Relaxed structures: Sr3Ni4Sb4

In Sr3Ni4Sb4, one Sr atom in 9 was replaced by Ca or La. All runs used one cell of 33 atoms, in which the atoms and the lattice relaxed.

Sr3Ni4Sb4 (I-42m), relaxed in r2SCAN+rVV10:
{"group": "I-42m", "cell": {"a": 7.894, "c": 7.891}, "sites": [["Ni", "8i", 0.1286, 0.1286, 0.8714], ["Sb", "8i", 0.1878, 0.1878, 0.1879], ["Sr", "2b", 0, 0, 0.5], ["Sr", "4c", 0, 0.5, 0]]}

Ca substituting for Sr in Sr3Ni4Sb4 (I-42m), 1 in 9, relaxed in r2SCAN:
{"group": "I-42m", "cell": {"a": 7.95, "c": 23.513}, "sites": [["Ca", "2b", 0, 0, 0.5], ["Ni", "8i", 0.1274, 0.1274, 0.0435], ["Ni", "8i", 0.1282, 0.1282, 0.379], ["Ni", "8i", 0.1293, 0.1293, 0.7089], ["Sb", "8i", 0.1855, 0.1855, 0.6017], ["Sb", "8i", 0.1866, 0.1866, 0.9377], ["Sb", "8i", 0.1874, 0.1874, 0.2716], ["Sr", "4c", 0, 0.5, 0], ["Sr", "4e", 0, 0, 0.1674], ["Sr", "8h", 0, 0.5, 0.166]]}

Ca substituting for Sr in Sr3Ni4Sb4 (I-42m), 1 in 9, relaxed in PBEsol:
{"group": "I-42m", "cell": {"a": 7.867, "c": 23.256}, "sites": [["Ca", "2b", 0, 0, 0.5], ["Ni", "8i", 0.1251, 0.1251, 0.043], ["Ni", "8i", 0.1259, 0.1259, 0.3783], ["Ni", "8i", 0.1281, 0.1281, 0.7085], ["Sb", "8i", 0.1876, 0.1876, 0.6013], ["Sb", "8i", 0.1887, 0.1887, 0.2711], ["Sb", "8i", 0.1888, 0.1888, 0.9372], ["Sr", "4c", 0, 0.5, 0], ["Sr", "4e", 0, 0, 0.1672], ["Sr", "8h", 0, 0.5, 0.166]]}

Ca substituting for Sr in Sr3Ni4Sb4 (I-42m), 1 in 9, relaxed in r2SCAN+rVV10:
{"group": "I-42m", "cell": {"a": 7.911, "c": 23.393}, "sites": [["Ca", "2b", 0, 0, 0.5], ["Ni", "8i", 0.1265, 0.1265, 0.0432], ["Ni", "8i", 0.1273, 0.1273, 0.3786], ["Ni", "8i", 0.1282, 0.1282, 0.7086], ["Sb", "8i", 0.1864, 0.1864, 0.6014], ["Sb", "8i", 0.1875, 0.1875, 0.9374], ["Sb", "8i", 0.1884, 0.1884, 0.2712], ["Sr", "4c", 0, 0.5, 0], ["Sr", "4e", 0, 0, 0.1673], ["Sr", "8h", 0, 0.5, 0.166]]}

La substituting for Sr in Sr3Ni4Sb4 (I-42m), 1 in 9, relaxed in r2SCAN:
{"group": "I-42m", "cell": {"a": 7.937, "c": 23.738}, "sites": [["La", "2b", 0, 0, 0.5], ["Ni", "8i", 0.1287, 0.1287, 0.7097], ["Ni", "8i", 0.1295, 0.1295, 0.0432], ["Ni", "8i", 0.1298, 0.1298, 0.3764], ["Sb", "8i", 0.186, 0.186, 0.6037], ["Sb", "8i", 0.1873, 0.1873, 0.2709], ["Sb", "8i", 0.1874, 0.1874, 0.9378], ["Sr", "4c", 0, 0.5, 0], ["Sr", "4e", 0, 0, 0.1666], ["Sr", "8h", 0, 0.5, 0.1666]]}

La substituting for Sr in Sr3Ni4Sb4 (I-42m), 1 in 9, relaxed in PBEsol:
{"group": "I-42m", "cell": {"a": 7.845, "c": 23.51}, "sites": [["La", "2b", 0, 0, 0.5], ["Ni", "8i", 0.1271, 0.1271, 0.0425], ["Ni", "8i", 0.1275, 0.1275, 0.3755], ["Ni", "8i", 0.1281, 0.1281, 0.7089], ["Sb", "8i", 0.1881, 0.1881, 0.6029], ["Sb", "8i", 0.1883, 0.1883, 0.2703], ["Sb", "8i", 0.1898, 0.1898, 0.9371], ["Sr", "4c", 0, 0.5, 0], ["Sr", "4e", 0, 0, 0.1664], ["Sr", "8h", 0, 0.5, 0.1667]]}

La substituting for Sr in Sr3Ni4Sb4 (I-42m), 1 in 9, relaxed in r2SCAN+rVV10:
{"group": "I-42m", "cell": {"a": 7.895, "c": 23.638}, "sites": [["La", "2b", 0, 0, 0.5], ["Ni", "8i", 0.1281, 0.1281, 0.0428], ["Ni", "8i", 0.1282, 0.1282, 0.7093], ["Ni", "8i", 0.1285, 0.1285, 0.3759], ["Sb", "8i", 0.1873, 0.1873, 0.6033], ["Sb", "8i", 0.1879, 0.1879, 0.2705], ["Sb", "8i", 0.1887, 0.1887, 0.9374], ["Sr", "4c", 0, 0.5, 0], ["Sr", "4e", 0, 0, 0.1665], ["Sr", "8h", 0, 0.5, 0.1667]]}
